Crystal record: Rb2AgCuTe2 (P-6m2)

This crystal was derived from K2AgCuTe2 (P-6m2) by replacing K by Rb.

We optimised the atoms and lattice with plane-wave r2SCAN in VASP, keeping the symmetry. We then ran G0W0@HSE06 (VASP) on the result.

Computing times, on virtual CPUs of a shared Intel Xeon server
Method | k-points | One run
r2SCAN (VASP) | 6×6×3 | 4.4 min on 1 CPU
mBJ (VASP) | 6×6×3 | 19 min on 1 CPU
mBEEF (VASP) | 6×6×3 | 3.7 min on 2 CPUs
PBE0 (VASP) | 4×4×2 | 2.9 min on 4 CPUs
HSE06 (VASP) | 4×4×2 | 3.2 min on 4 CPUs
G0W0@HSE06 (VASP) | 3×3×1 | 9.1 min on 16 CPUs
evGW@r2SCAN (VASP) | 3×3×1 | 6.8 min on 12 CPUs
One run is the wall time to compute the 6-atom cell from scratch, at fixed geometry with those k-points, plus any analysis of its bands, orbitals and charges, which differs between methods.

The G0W0@HSE06 gap is rough, as its basis and k-mesh aren't fully converged. Spin-orbit coupling is left out of the properties listed below, though the crystal holds Te. For the thermal conductivity, force constants were fitted to randomly displaced supercells, with k-meshes of their own, for the phonons' Boltzmann equation with three-phonon, four-phonon and isotope scattering. The crystal is perfect, ordered and at its 0 K volume, and conduction and scattering by electrons are left out. With r2SCAN or PBEsol, half of about 90 measured crystals came within a fifth and nine in ten within a factor of 2, not counting the softest and most anharmonic, for which no value is given. Heat that tunnels between modes is added, by Wigner's formula. Where no program gave Born charges under r2SCAN, PBEsol's were used, which in eleven tests changed a value by up to 4%. Where vibrations are sensitive to thermal motion, as here, PBEsol has typically come out a sixth too low. A random alloy can conduct several times less than an ordered one, and tens of times less if its masses differ widely. A learned potential lacks long-range dipole forces, and is typically 10 to 25% from DFT.

data_Rb2AgCuTe2
_symmetry_space_group_name_H-M 'P-6m2'
_symmetry_Int_Tables_number 187
_cell_length_a 4.661
_cell_length_b 4.661
_cell_length_c 10.524
_cell_angle_alpha 90
_cell_angle_beta 90
_cell_angle_gamma 120
loop_
_atom_site_label
_atom_site_fract_x
_atom_site_fract_y
_atom_site_fract_z
Rb1 0 0 0.2512
Cu1 0.6667 0.3333 0.5
Ag1 0.3333 0.6667 0
Te1 0.3333 0.6667 0.5
Te2 0.6667 0.3333 0

At 0 K, r2SCAN finds no imaginary vibration at the zone centre.

Band gap (eV): r2SCAN gives 0.77, G0W0@HSE06 gives 1.60
Formation energy (eV/atom): r2SCAN gives −0.711
Volume per atom (Å³): r2SCAN gives 32.99
Mean lattice thermal conductivity at 300 K (W/(m K)): r2SCAN gives 0.853

In r2SCAN the gap is direct; the valence edge is mainly Te p and Ag d; the conduction edge is mainly Cu s and Te s. evGW@r2SCAN tends to overestimate gaps. The self-consistent evGW@r2SCAN in the program VASP gives a band gap of 1.47 eV. Local-orbital PBEsol+D3(BJ) in the program SIESTA disagrees on the volume per atom, giving 29.31 Å³. All-electron LDA in the program FLEUR disagrees on the band gap, giving 0.19 eV.